Crystal record: V3FeO4F4 (Ama2)

The starting structure is that of VOF (Ama2), with the V on one of its sites replaced by Fe.

VASP relaxed the atoms and the lattice in PBE+U, with PBE PAW potentials (O, F, V_pv, Fe_pv), a 520 eV cutoff, Gaussian smearing of 0.05 eV, U = 3.25 eV on V d, U = 5.3 eV on Fe d and 2×5×5 k-points along the computed cell's own vectors. r2SCAN was run once at that geometry, with no U, from the same starting spins. The spins are collinear and spin–orbit coupling is left out, so no moment has an orbital part. An atom's moment is the part within a sphere round it, so the atoms' moments needn't add up to the cell's. In a test, such moments on V to Ni lay typically 0.2 to 0.4 μB from measured ordered moments. In a test, a search of spin orders like the one below ended with antiparallel spins for three in four known antiferromagnets, and with parallel ones for seven in eight ferromagnets.

Computing times, on virtual CPUs of a shared server
Method | k-points | Work | Runs | Total CPU time
PBE+U (VASP) | 2×5×5 | 1 cell of 24 atoms, relaxed | 7 | 9.3 h
r2SCAN (VASP) | 2×5×5 | 1 cell of 24 atoms, fixed geometry | 1 | 2.8 h
A total includes any relaxation, mostly from another method's geometry, and further runs for band edges, spin states, other properties or references, whose cells and meshes can differ.

The PBE+U formation energy is against the pure elements, each relaxed by the same method but with no U on V or Fe. It includes the fitted corrections of Wang et al. (2021) that the Materials Project uses: −0.687 eV for each O, −0.462 eV for each F, −1.700 eV for each V and −2.256 eV for each Fe. In a test on known compounds, such values lay typically 0.05 eV per atom from measured enthalpies, and over 0.18 in one case of ten. It doesn't show whether the crystal is stable against other compounds.

The crystal is orthorhombic (Ama2). Its 24-atom cell in POSCAR format:
V3FeO4F4
1.0
12.4327 0 0
0 3.3437 3.346
0 -3.3437 3.346
O F V Fe
8 8 6 2
Direct
0.6225 0.1828 0.8196
0.8775 0.1828 0.8196
0.25 0.6894 0.6755
0.75 0.6755 0.6894
0.5 0.3204 0.3204
0 0.3204 0.3204
0.3775 0.8196 0.1828
0.1225 0.8196 0.1828
0.3748 0.2054 0.7872
0.1252 0.2054 0.7872
0.5 0.7073 0.7073
0 0.7073 0.7073
0.25 0.3141 0.2623
0.75 0.2623 0.3141
0.8748 0.7872 0.2054
0.6252 0.7872 0.2054
0.25 0.9651 0.9753
0.75 0.9753 0.9651
0.376 0.5326 0.4684
0.876 0.4684 0.5326
0.624 0.4684 0.5326
0.124 0.5326 0.4684
0.5 0.0354 0.0354
0 0.0354 0.0354

Spin moments in μB, in the same order of atoms:
PBE+U: 0.11 0.11 0.02 0.02 0.17 0.17 0.11 0.11 0.05 0.05 0.02 0.02 −0.01 −0.01 0.05 0.05 1.87 1.87 −1.85 −1.85 −1.85 −1.85 4.30 4.30
r2SCAN: 0.13 0.13 0.02 0.02 0.20 0.20 0.13 0.13 0.06 0.06 0.01 0.01 −0.02 −0.02 0.06 0.06 1.80 1.80 −1.77 −1.77 −1.77 −1.77 4.10 4.10

Net spin moment of the 24-atom cell: PBE+U gives 6.00 μB, r2SCAN gives 5.99 μB
Formation energy: PBE+U gives −2.653 eV/atom
Volume: PBE+U gives 11.59 Å³ per atom

In PBE+U the state given has antiparallel spins that don't cancel, and a gap at the computed k-points. Its spins started with sizes of 3 μB on V and 5 μB on Fe. The crystal was first relaxed from a start with parallel spins, and two other patterns of signs were then tried at that geometry. The lower lay 12 meV per atom of Fe or V below the first state, so it was relaxed in its turn and is the one given. The first had parallel spins, with a net moment of 22.00 μB for this cell. An order that wasn't tried may lie lower. The relaxation kept the symmetry of the atoms and their starting spins. Any distortions of under 0.02 Å were then averaged out.